Relaxed structures: NbV2SiC4

In NbV2SiC4, every Nb atom was replaced by Ti, Ta or W. Each began in the structure of NbV2SiC4, and the atoms and the lattice relaxed within its symmetry.

NbV2SiC4 (P3m1), relaxed in mBEEF (VASP):
{"group": "P3m1", "cell": {"a": 3.183, "c": 10.714}, "sites": [["C", "1a", 0, 0, 0.7405], ["C", "1b", "1/3", "2/3", 0.019], ["C", "1b", "1/3", "2/3", 0.4951], ["C", "1c", "2/3", "1/3", 0.248], ["Nb", "1a", 0, 0, 0.9315], ["Si", "1b", "1/3", "2/3", 0.1989], ["V", "1b", "1/3", "2/3", 0.6802], ["V", "1c", "2/3", "1/3", 0.4387]]}

NbV2SiC4 (P3m1), relaxed in LDA (SIESTA):
{"group": "P3m1", "cell": {"a": 3.159, "c": 10.604}, "sites": [["C", "1a", 0, 0, 0.7359], ["C", "1b", "1/3", "2/3", 0.0191], ["C", "1b", "1/3", "2/3", 0.4957], ["C", "1c", "2/3", "1/3", 0.251], ["Nb", "1a", 0, 0, 0.9302], ["Si", "1b", "1/3", "2/3", 0.2], ["V", "1b", "1/3", "2/3", 0.6803], ["V", "1c", "2/3", "1/3", 0.4398]]}

TiV2SiC4 (P3m1), relaxed in r2SCAN (our DFT code):
{"group": "P3m1", "cell": {"a": 3.168, "c": 10.593}, "sites": [["C", "1a", 0, 0, 0.744], ["C", "1b", "1/3", "2/3", 0.0149], ["C", "1b", "1/3", "2/3", 0.4949], ["C", "1c", "2/3", "1/3", 0.2485], ["Si", "1b", "1/3", "2/3", 0.1929], ["Ti", "1a", 0, 0, 0.9387], ["V", "1b", "1/3", "2/3", 0.6814], ["V", "1c", "2/3", "1/3", 0.4366]]}

TiV2SiC4 (P3m1), relaxed in PBEsol (our DFT code):
{"group": "P3m1", "cell": {"a": 3.153, "c": 10.537}, "sites": [["C", "1a", 0, 0, 0.7432], ["C", "1b", "1/3", "2/3", 0.0143], ["C", "1b", "1/3", "2/3", 0.4954], ["C", "1c", "2/3", "1/3", 0.2494], ["Si", "1b", "1/3", "2/3", 0.1934], ["Ti", "1a", 0, 0, 0.9377], ["V", "1b", "1/3", "2/3", 0.6818], ["V", "1c", "2/3", "1/3", 0.4369]]}

TiV2SiC4 (P3m1), relaxed in mBEEF (VASP):
{"group": "P3m1", "cell": {"a": 3.169, "c": 10.603}, "sites": [["C", "1a", 0, 0, 0.7458], ["C", "1b", "1/3", "2/3", 0.0149], ["C", "1b", "1/3", "2/3", 0.4947], ["C", "1c", "2/3", "1/3", 0.2474], ["Si", "1b", "1/3", "2/3", 0.1926], ["Ti", "1a", 0, 0, 0.9389], ["V", "1b", "1/3", "2/3", 0.6812], ["V", "1c", "2/3", "1/3", 0.4365]]}

TiV2SiC4 (P3m1), relaxed in HSE06 (our DFT code):
{"group": "P3m1", "cell": {"a": 3.153, "c": 10.539}, "sites": [["C", "1a", 0, 0, 0.7438], ["C", "1b", "1/3", "2/3", 0.0151], ["C", "1b", "1/3", "2/3", 0.4936], ["C", "1c", "2/3", "1/3", 0.2498], ["Si", "1b", "1/3", "2/3", 0.1939], ["Ti", "1a", 0, 0, 0.9385], ["V", "1b", "1/3", "2/3", 0.68], ["V", "1c", "2/3", "1/3", 0.4375]]}

TiV2SiC4 (P3m1), relaxed in LDA (SIESTA):
{"group": "P3m1", "cell": {"a": 3.139, "c": 10.492}, "sites": [["C", "1a", 0, 0, 0.7433], ["C", "1b", "1/3", "2/3", 0.0136], ["C", "1b", "1/3", "2/3", 0.4957], ["C", "1c", "2/3", "1/3", 0.2498], ["Si", "1b", "1/3", "2/3", 0.1932], ["Ti", "1a", 0, 0, 0.9371], ["V", "1b", "1/3", "2/3", 0.6819], ["V", "1c", "2/3", "1/3", 0.4373]]}

TaV2SiC4 (P3m1), relaxed in PBEsol (our DFT code):
{"group": "P3m1", "cell": {"a": 3.173, "c": 10.633}, "sites": [["C", "1a", 0, 0, 0.7368], ["C", "1b", "1/3", "2/3", 0.0183], ["C", "1b", "1/3", "2/3", 0.4958], ["C", "1c", "2/3", "1/3", 0.2501], ["Si", "1b", "1/3", "2/3", 0.2003], ["Ta", "1a", 0, 0, 0.9302], ["V", "1b", "1/3", "2/3", 0.6808], ["V", "1c", "2/3", "1/3", 0.4398]]}

TaV2SiC4 (P3m1), relaxed in mBEEF (VASP):
{"group": "P3m1", "cell": {"a": 3.181, "c": 10.708}, "sites": [["C", "1a", 0, 0, 0.7413], ["C", "1b", "1/3", "2/3", 0.0182], ["C", "1b", "1/3", "2/3", 0.4953], ["C", "1c", "2/3", "1/3", 0.2477], ["Si", "1b", "1/3", "2/3", 0.1991], ["Ta", "1a", 0, 0, 0.9314], ["V", "1b", "1/3", "2/3", 0.6802], ["V", "1c", "2/3", "1/3", 0.4389]]}

TaV2SiC4 (P3m1), relaxed in HSE06 (our DFT code):
{"group": "P3m1", "cell": {"a": 3.174, "c": 10.633}, "sites": [["C", "1a", 0, 0, 0.7358], ["C", "1b", "1/3", "2/3", 0.0186], ["C", "1b", "1/3", "2/3", 0.4948], ["C", "1c", "2/3", "1/3", 0.2505], ["Si", "1b", "1/3", "2/3", 0.2006], ["Ta", "1a", 0, 0, 0.9307], ["V", "1b", "1/3", "2/3", 0.6808], ["V", "1c", "2/3", "1/3", 0.4402]]}

TaV2SiC4 (P3m1), relaxed in LDA (SIESTA):
{"group": "P3m1", "cell": {"a": 3.158, "c": 10.58}, "sites": [["C", "1a", 0, 0, 0.737], ["C", "1b", "1/3", "2/3", 0.0177], ["C", "1b", "1/3", "2/3", 0.496], ["C", "1c", "2/3", "1/3", 0.2503], ["Si", "1b", "1/3", "2/3", 0.2], ["Ta", "1a", 0, 0, 0.9301], ["V", "1b", "1/3", "2/3", 0.6809], ["V", "1c", "2/3", "1/3", 0.4401]]}

WV2SiC4 (P3m1), relaxed in PBEsol (our DFT code):
{"group": "P3m1", "cell": {"a": 3.126, "c": 10.654}, "sites": [["C", "1a", 0, 0, 0.7389], ["C", "1b", "1/3", "2/3", 0.0195], ["C", "1b", "1/3", "2/3", 0.4968], ["C", "1c", "2/3", "1/3", 0.2509], ["Si", "1b", "1/3", "2/3", 0.1986], ["V", "1b", "1/3", "2/3", 0.6828], ["V", "1c", "2/3", "1/3", 0.4392], ["W", "1a", 0, 0, 0.9252]]}

WV2SiC4 (P3m1), relaxed in mBEEF (VASP):
{"group": "P3m1", "cell": {"a": 3.136, "c": 10.705}, "sites": [["C", "1a", 0, 0, 0.7419], ["C", "1b", "1/3", "2/3", 0.0196], ["C", "1b", "1/3", "2/3", 0.4961], ["C", "1c", "2/3", "1/3", 0.2489], ["Si", "1b", "1/3", "2/3", 0.1979], ["V", "1b", "1/3", "2/3", 0.6821], ["V", "1c", "2/3", "1/3", 0.4392], ["W", "1a", 0, 0, 0.9262]]}

WV2SiC4 (P3m1), relaxed in HSE06 (our DFT code):
{"group": "P3m1", "cell": {"a": 3.123, "c": 10.649}, "sites": [["C", "1a", 0, 0, 0.7375], ["C", "1b", "1/3", "2/3", 0.0207], ["C", "1b", "1/3", "2/3", 0.4953], ["C", "1c", "2/3", "1/3", 0.2521], ["Si", "1b", "1/3", "2/3", 0.1987], ["V", "1b", "1/3", "2/3", 0.6833], ["V", "1c", "2/3", "1/3", 0.4396], ["W", "1a", 0, 0, 0.9249]]}

WV2SiC4 (P3m1), relaxed in LDA (SIESTA):
{"group": "P3m1", "cell": {"a": 3.116, "c": 10.596}, "sites": [["C", "1a", 0, 0, 0.7386], ["C", "1b", "1/3", "2/3", 0.0187], ["C", "1b", "1/3", "2/3", 0.497], ["C", "1c", "2/3", "1/3", 0.2512], ["Si", "1b", "1/3", "2/3", 0.1985], ["V", "1b", "1/3", "2/3", 0.6829], ["V", "1c", "2/3", "1/3", 0.4397], ["W", "1a", 0, 0, 0.9252]]}
